Relaxed structures from a DFT study of interstitial Co in InN (P63mc)

They can include metastable forms and reference structures, such as a clean host or a free molecule. Learned potentials proposed many of the starting structures, and made any amorphous part.

A periodic cell (CoIn36N36, charge +1, net moment 2 μB), relaxed in DD-RSH-CAM:
73
Lattice="10.6423 0 0 5.3212 9.2165 0 0 0 11.4437" pbc="T T T"
Co 5.329 9.208 1.43
N 10.658 1.917 2.122
N 3.587 2.054 2.148
N 7.083 2.055 2.148
N 5.336 5.08 2.147
N 7.006 8.245 2.12
N 14.306 8.243 2.122
N 8.878 5.107 2.15
N 12.434 5.108 2.15
N 10.656 8.187 2.15
In 10.655 4.069 2.822
In 8.868 7.165 2.822
In 12.441 7.165 2.823
In 5.334 1.019 2.854
In 3.566 4.083 2.855
In 7.103 4.083 2.857
In 1.916 1.088 2.988
In 8.752 1.089 2.991
In 5.335 7.009 2.989
N 5.339 1.025 5.015
N 3.572 4.085 5.016
N 7.105 4.085 5.018
N 10.66 4.071 4.981
N 8.871 7.17 4.981
N 12.449 7.17 4.981
N 1.803 1.023 5.099
N 8.873 1.024 5.101
N 5.339 7.145 5.1
In 10.66 2.054 5.745
In 8.884 5.112 5.669
In 12.438 5.112 5.669
In 7.124 8.178 5.745
In 10.661 8.19 5.669
In 14.197 8.179 5.745
In 3.592 2.057 5.758
In 7.085 2.057 5.76
In 5.339 5.082 5.761
N 8.875 5.106 7.836
N 12.437 5.105 7.836
N 10.655 8.191 7.836
N 3.569 2.042 7.91
N 7.101 2.042 7.913
N 10.656 2.046 7.91
N 5.335 5.101 7.914
N 7.115 8.178 7.909
N 14.197 8.178 7.911
In 10.655 4.117 8.516
In 8.908 7.142 8.516
In 12.402 7.142 8.515
In 1.792 1.016 8.557
In 5.333 1.004 8.581
In 8.876 1.017 8.559
In 3.552 4.09 8.581
In 7.116 4.09 8.581
In 5.335 7.151 8.559
N 5.338 1.016 10.748
N 3.563 4.091 10.748
N 7.113 4.091 10.748
N 10.658 4.158 10.693
N 8.943 7.127 10.693
N 12.375 7.129 10.692
N 1.774 1.008 10.753
N 8.904 1.008 10.755
N 5.339 7.184 10.756
In 10.662 2.156 11.28
In 7.213 8.131 11.283
In 14.107 8.129 11.279
In 3.563 2.042 11.423
In 7.114 2.042 11.423
In 5.339 5.116 11.423
In 8.876 5.109 11.428
In 12.443 5.109 11.427
In 10.66 8.197 11.427
